Relaxed structures: AlBP2

The amount of Ge in AlBP2 was varied, by putting it in place of one P atom (next to 1 B) in cells of 32, 16 and 8 atoms. In each cell the atoms and the lattice relaxed.

Ge substituting for P (next to 1 B) in AlBP2 (C2/m), 6.25% Ge, relaxed in PBEsol (GPAW):
32
Lattice="-4.8953 5.0325 -3.4501 -7.6763 -1.6736 2.1863 -2.787 6.7055 5.6326" pbc="T T T"
P -7.224 5.041 -1.34
Al -3.801 3.377 -0.715
Al -8.694 3.368 -0.626
Al -8.702 6.709 -0.621
P -5.416 1.779 0.03
Ge -5.439 5.03 0.095
Al -11.483 5.006 1.464
P -8.722 0.002 1.794
P -8.719 3.361 1.806
P -8.726 6.713 1.804
P -8.738 10.059 1.805
B -5.766 1.71 1.934
B -5.754 8.361 1.93
P -2.286 3.337 2.144
B -5.782 5.032 2.108
P -13.097 6.607 2.208
B -9.566 1.672 2.431
B -9.576 5.041 2.434
B -9.61 8.382 2.429
P -6.602 0.005 2.525
P -6.614 10.049 2.531
P -6.644 3.341 2.626
P -6.646 6.728 2.614
Al -3.778 5.022 2.856
B -13.434 10.053 4.093
P -9.968 5.032 4.334
P -9.966 8.405 4.336
Al -6.702 3.293 5.016
Al -11.456 6.715 5.013
Al -6.709 6.767 4.994
P -8.177 5.026 5.642
B -4.726 6.712 5.84

Ge substituting for P (next to 1 B) in AlBP2 (C2/m), 12.5% Ge, relaxed in PBEsol (GPAW):
16
Lattice="4.9183 1.6623 3.452 -2.8293 -0.0001 5.6837 0.0007 -6.6522 0.0004" pbc="T T T"
Al 1.055 -4.953 2.755
Al 1.067 -1.703 2.783
P 3.88 -3.326 3.063
P 3.873 0 3.078
P -0.563 -3.324 3.502
Ge -0.558 -0.004 3.55
B 2.99 -4.978 3.674
B 3.009 -1.674 3.708
B -0.898 -3.318 5.414
P 2.558 -4.988 5.575
P 2.611 -1.664 5.616
B -0.916 -0.009 5.565
P -1.772 -4.967 6.069
P -1.778 -1.687 6.091
Al 1.078 -3.326 6.309
Al 1.082 0.001 6.335

Ge substituting for P (next to 1 B) in AlBP2 (C2/m), 25% Ge, relaxed in PBEsol (GPAW):
8
Lattice="0 -3.2739 0 -4.9723 -1.637 -3.4612 2.9206 0 -5.7841" pbc="T T T"
Al -0.945 -3.274 -6.476
P 1.887 -1.637 -6.164
Ge -2.665 -1.637 -5.633
B 0.984 -3.274 -5.55
P 0.507 -3.274 -3.646
B -3.037 -1.637 -3.617
P -3.914 -3.274 -3.045
Al -1.024 -1.637 -2.85
